Relaxed structures: Ba2PrSbO6

In Ba2PrSbO6, a fraction x of the Ba atoms was replaced by Sr. Every composition used one cell of 10 atoms with 2 of these sites, and the atoms and the lattice relaxed.

BaSrPrSbO6 (F-43m), spin-polarized, unstable to distortion according to a learned potential, relaxed in PBEsol (VASP):
{"group": "F-43m", "cell": {"a": 8.506}, "sites": [["Ba", "4c", 0.25, 0.25, 0.25], ["O", "24f", 0, 0, 0.2357], ["Pr", "4b", 0, 0, 0.5], ["Sb", "4a", 0, 0, 0], ["Sr", "4d", 0.25, 0.25, 0.75]]}

Sr2PrSbO6 (Fm-3m), spin-polarized, unstable to distortion according to a learned potential, relaxed in PBEsol (VASP):
{"group": "Fm-3m", "cell": {"a": 8.46}, "sites": [["O", "24e", 0, 0, 0.2359], ["Pr", "4b", 0, 0, 0.5], ["Sb", "4a", 0, 0, 0], ["Sr", "8c", 0.25, 0.25, 0.25]]}
